Relaxed structures: NbCrMo4N6

In NbCrMo4N6, every Nb atom was replaced by V, Zr or Ta. Each began in the structure of NbCrMo4N6, and the atoms and the lattice relaxed within its symmetry.

NbCrMo4N6 (P3m1), spin-polarized, unstable to distortion according to a learned potential, relaxed in PBE (VASP):
{"group": "P3m1", "cell": {"a": 2.864, "c": 16.806}, "sites": [["Cr", "1a", 0, 0, 0.3306], ["Mo", "1a", 0, 0, 0.003], ["Mo", "1a", 0, 0, 0.1724], ["Mo", "1a", 0, 0, 0.6656], ["Mo", "1a", 0, 0, 0.8344], ["N", "1b", "1/3", "2/3", 0.2581], ["N", "1b", "1/3", "2/3", 0.5811], ["N", "1b", "1/3", "2/3", 0.919], ["N", "1c", "2/3", "1/3", 0.0881], ["N", "1c", "2/3", "1/3", 0.4049], ["N", "1c", "2/3", "1/3", 0.7501], ["Nb", "1a", 0, 0, 0.4927]]}
